Relaxed structures: In4GeS3

One point defect at a time was put into In4GeS3: In vacancy (next to 2 Ge and 4 S); In vacancy (next to 1 Ge and 5 S). The perfect cell has 32 atoms. Its lattice was held, and the atoms relaxed.

A neutral In vacancy (next to 2 Ge and 4 S) in In4GeS3 (I4/mmm), 32-atom cell, relaxed in r2SCAN:
{"group": "Fmmm", "cell": {"a": 11.241, "b": 11.241, "c": 22.416}, "sites": [["Ge", "8d", 0.25, 0, 0.25], ["Ge", "8h", 0, 0.2331, 0.5], ["In", "4b", 0, 0, 0.5], ["In", "8e", 0.25, 0.25, 0], ["In", "8f", 0.25, 0.25, 0.25], ["In", "8i", 0, 0, 0.2487], ["In", "16m", 0, 0.2457, 0.1219], ["In", "16n", 0.2478, 0, 0.1231], ["S", "8c", 0, 0.25, 0.25], ["S", "8g", 0.2451, 0, 0], ["S", "8i", 0, 0, 0.1274], ["S", "8i", 0, 0, 0.3734], ["S", "16j", 0.25, 0.25, 0.1251]]}

A neutral In vacancy (next to 2 Ge and 4 S) in In4GeS3 (I4/mmm), 32-atom cell, relaxed in PBEsol:
{"group": "Fmmm", "cell": {"a": 11.158, "b": 11.158, "c": 22.242}, "sites": [["Ge", "8d", 0.25, 0, 0.25], ["Ge", "8h", 0, 0.2354, 0.5], ["In", "4b", 0, 0, 0.5], ["In", "8e", 0.25, 0.25, 0], ["In", "8f", 0.25, 0.25, 0.25], ["In", "8i", 0, 0, 0.2484], ["In", "16m", 0, 0.2464, 0.1231], ["In", "16n", 0.2478, 0, 0.1228], ["S", "8c", 0, 0.25, 0.25], ["S", "8g", 0.2462, 0, 0], ["S", "8i", 0, 0, 0.127], ["S", "8i", 0, 0, 0.3739], ["S", "16j", 0.25, 0.25, 0.1251]]}

A neutral In vacancy (next to 1 Ge and 5 S) in In4GeS3 (I4/mmm), 32-atom cell, relaxed in r2SCAN:
{"group": "I4mm", "cell": {"a": 7.948, "c": 22.416}, "sites": [["Ge", "2a", 0, 0, 0.006], ["Ge", "2a", 0, 0, 0.5059], ["Ge", "4b", 0, 0.5, 0.25], ["In", "2a", 0, 0, 0.125], ["In", "2a", 0, 0, 0.3833], ["In", "2a", 0, 0, 0.6259], ["In", "4b", 0, 0.5, 0.1262], ["In", "4b", 0, 0.5, 0.3737], ["In", "8c", 0.248, 0.248, 0.9985], ["In", "8c", 0.248, 0.248, 0.7511], ["S", "2a", 0, 0, 0.2419], ["S", "2a", 0, 0, 0.7411], ["S", "4b", 0, 0.5, 0.4997], ["S", "8c", 0.2349, 0.2349, 0.375], ["S", "8c", 0.247, 0.247, 0.6244]]}

A neutral In vacancy (next to 1 Ge and 5 S) in In4GeS3 (I4/mmm), 32-atom cell, relaxed in PBEsol:
{"group": "I4mm", "cell": {"a": 7.89, "c": 22.242}, "sites": [["Ge", "2a", 0, 0, 0.0055], ["Ge", "2a", 0, 0, 0.5053], ["Ge", "4b", 0, 0.5, 0.2497], ["In", "2a", 0, 0, 0.1257], ["In", "2a", 0, 0, 0.3802], ["In", "2a", 0, 0, 0.6265], ["In", "4b", 0, 0.5, 0.1254], ["In", "4b", 0, 0.5, 0.3742], ["In", "8c", 0.2478, 0.2478, 0.7511], ["In", "8c", 0.2483, 0.2483, 0.9985], ["S", "2a", 0, 0, 0.2447], ["S", "2a", 0, 0, 0.7423], ["S", "4b", 0, 0.5, 0.4998], ["S", "8c", 0.2362, 0.2362, 0.3749], ["S", "8c", 0.2479, 0.2479, 0.6244]]}
